Magnetic moments of BeVCrO4 (P21/c)

The starting structure is that of BeCr2O4 (Pnma), with the Cr on one of its sites replaced by V.

Method
VASP relaxed the atoms and the lattice in PBE+U, with PBE PAW potentials (Be, O, V_pv, Cr_pv), a 520 eV cutoff, Gaussian smearing of 0.05 eV, U = 3.25 eV on V d, U = 3.7 eV on Cr d and 2×4×5 k-points along the computed cell's own vectors. r2SCAN was run once at that geometry, with no U, from the same starting spins. Its potential for Cr has the 3p shell in the core. The spins are collinear and spin–orbit coupling is left out, so no moment has an orbital part. An atom's moment is the part within a sphere round it, so the atoms' moments needn't add up to the cell's. In a test, such moments on V to Ni lay typically 0.2 to 0.4 μB from measured ordered moments. In a test, a search of spin orders like the one below ended with antiparallel spins for three in four known antiferromagnets, and with parallel ones for seven in eight ferromagnets.

Computing times, on virtual CPUs of a shared Intel Xeon server
Method | k-points | Work | Runs | Total CPU time
PBE+U (VASP) | 2×4×5 | 1 cell of 28 atoms, relaxed | 6 | 13 h
r2SCAN (VASP) | 2×4×5 | 1 cell of 28 atoms, fixed geometry | 1 | 1.9 h
A total includes any relaxation, mostly from another method's geometry, and further runs for band edges, spin states, other properties or references, whose cells and meshes can differ.

The relaxed crystal lies within 0.1 Å of the higher symmetry Pnma. In a test of crystals so near a higher symmetry, about one in twenty had stopped over 1 meV per atom short of its minimum. The PBE+U formation energy is against the pure elements, each relaxed by the same method but with no U on V or Cr. It includes the fitted corrections of Wang et al. (2021) that the Materials Project uses: −0.687 eV for each O, −1.700 eV for each V and −1.999 eV for each Cr. In a test on known compounds, such values lay typically 0.05 eV per atom from measured enthalpies, and over 0.18 in one case of ten. It doesn't show whether the crystal is stable against other compounds.

Results
Net spin moment of the 28-atom cell: PBE+U gives 0.00 μB, r2SCAN gives 0.00 μB
Formation energy: PBE+U gives −2.653 eV/atom
Volume: PBE+U gives 9.70 Å³ per atom

In PBE+U the state given has antiparallel spins that cancel, and a gap at the computed k-points. Its spins started with sizes of 3 μB on V and 4 μB on Cr. The crystal was first relaxed from a start with parallel spins, and two other patterns of signs were then tried at that geometry. The lower lay 226 meV per atom of Cr or V below the first state, so it was relaxed in its turn and is the one given. The first had parallel spins, with a net moment of 20.00 μB for this cell. An order that wasn't tried may lie lower. The relaxation kept the symmetry of the atoms and their starting spins. Any distortions of under 0.02 Å were then averaged out. The crystal started in the space group Pnma and ended in P21/c. That change may belong to this one state at 0 K, and need not be seen in a sample.

Structure
The crystal is monoclinic (P21/c). Its 28-atom cell in JSON:
{"lattice_angstrom": [[10.0711, 0.002, 0.0], [0.0012, 5.8212, 0.0], [0.0, 0.0, 4.6341]], "species": ["Be", "Be", "Be", "Be", "O", "O", "O", "O", "O", "O", "O", "O", "O", "O", "O", "O", "O", "O", "O", "O", "V", "V", "V", "V", "Cr", "Cr", "Cr", "Cr"], "fractional": [[0.0907, 0.2491, 0.4284], [0.5907, 0.2491, 0.0716], [0.9093, 0.7509, 0.5716], [0.4093, 0.7509, 0.9284], [0.0908, 0.25, 0.7716], [0.5908, 0.25, 0.7284], [0.9092, 0.75, 0.2284], [0.4092, 0.75, 0.2716], [0.4409, 0.2495, 0.231], [0.9409, 0.2495, 0.269], [0.5591, 0.7505, 0.769], [0.0591, 0.7505, 0.731], [0.1605, 0.4763, 0.2622], [0.6628, 0.0276, 0.2394], [0.8372, 0.9724, 0.7394], [0.3395, 0.5237, 0.7622], [0.8395, 0.5237, 0.7378], [0.3372, 0.9724, 0.7606], [0.1628, 0.0276, 0.2606], [0.6605, 0.4763, 0.2378], [0.2701, 0.2521, 0.9947], [0.7701, 0.2521, 0.5053], [0.7299, 0.7479, 0.0053], [0.2299, 0.7479, 0.4947], [0.0, 0.0, 0.0], [0.5, 0.5, 0.5], [0.0, 0.5, 0.0], [0.5, 0.0, 0.5]]}

Spin moments in μB, in the same order of atoms:
PBE+U: 0.00 0.00 0.00 0.00 0.00 0.00 0.00 0.00 0.00 0.00 0.00 0.00 0.02 0.01 −0.01 −0.02 0.02 0.01 −0.01 −0.02 1.88 −1.88 1.88 −1.88 2.91 2.94 −2.94 −2.91
r2SCAN: 0.00 0.00 0.00 0.00 0.00 0.00 0.00 0.00 0.00 0.00 0.00 0.00 0.01 0.00 0.00 −0.01 0.01 0.00 0.00 −0.01 1.81 −1.81 1.81 −1.81 2.83 2.88 −2.88 −2.83